Relaxed structures: ZrO2

The outermost plane of Zr on both faces of a (110) film of ZrO2 was replaced by Sn, Hf or W. The film has 15 atoms in its cell. They relaxed, at the in-plane lattice that an earlier step gave it.

A (110) film of ZrO2, about 7 Å thick, relaxed in PBEsol (VASP):
15
Lattice="5.6582 0 0 -2.8291 5.3304 0 0 0 18.6582" pbc="T T F"
O 1.523 0.695 6.395
O 1.306 4.636 6.395
Zr 1.415 2.665 6.7
Zr 2.829 0 7.773
O 2.868 2.232 7.903
O -0.039 3.098 7.903
O 4.244 0.537 9.329
Zr -1.415 2.665 9.329
O -1.415 4.794 9.329
O -0.039 2.232 10.755
O 2.868 3.098 10.755
Zr 0 0 10.886
Zr 1.415 2.665 11.958
O 1.306 0.695 12.263
O 1.523 4.636 12.263

A (110) film of ZrO2, about 7 Å thick, with Sn for the outermost Zr, relaxed in PBEsol (VASP):
15
Lattice="5.6582 0 0 -2.8291 5.3304 0 0 0 18.8685" pbc="T T F"
O 1.515 0.747 6.48
O 1.315 4.583 6.48
Sn 1.415 2.665 6.804
Zr 2.829 0 7.926
O 2.899 2.173 8.024
O -0.07 3.157 8.024
O 4.244 0.498 9.434
Zr -1.415 2.665 9.434
O -1.415 4.833 9.434
O -0.07 2.173 10.845
O 2.899 3.157 10.845
Zr 0 0 10.943
Sn 1.415 2.665 12.064
O 1.315 0.747 12.389
O 1.515 4.583 12.389

A (110) film of ZrO2, about 7 Å thick, with Hf for the outermost Zr, relaxed in PBEsol (VASP):
15
Lattice="5.6582 0 0 -2.8291 5.3304 0 0 0 18.8685" pbc="T T F"
O 1.523 0.712 6.505
O 1.306 4.618 6.505
Hf 1.415 2.665 6.831
Zr 2.829 0 7.872
O 2.858 2.247 8.014
O -0.029 3.084 8.014
O 4.244 0.54 9.434
Zr -1.415 2.665 9.434
O -1.415 4.79 9.434
O -0.029 2.247 10.854
O 2.858 3.084 10.854
Zr 0 0 10.996
Hf 1.415 2.665 12.038
O 1.306 0.712 12.364
O 1.523 4.618 12.364

A (110) film of ZrO2, about 7 Å thick, with W for the outermost Zr, relaxed in PBEsol (VASP):
15
Lattice="5.6582 0 0 -2.8291 5.3304 0 0 0 18.8685" pbc="T T F"
O 1.242 0.832 6.937
O 1.587 4.499 6.937
W 1.415 2.665 7.22
O 3.154 2.155 7.736
O -0.325 3.175 7.736
Zr 2.829 0 7.979
O 4.244 0.553 9.434
Zr -1.415 2.665 9.434
O -1.415 4.778 9.434
Zr 0 0 10.889
O -0.325 2.155 11.132
O 3.154 3.175 11.132
W 1.415 2.665 11.649
O 1.587 0.832 11.932
O 1.242 4.499 11.932
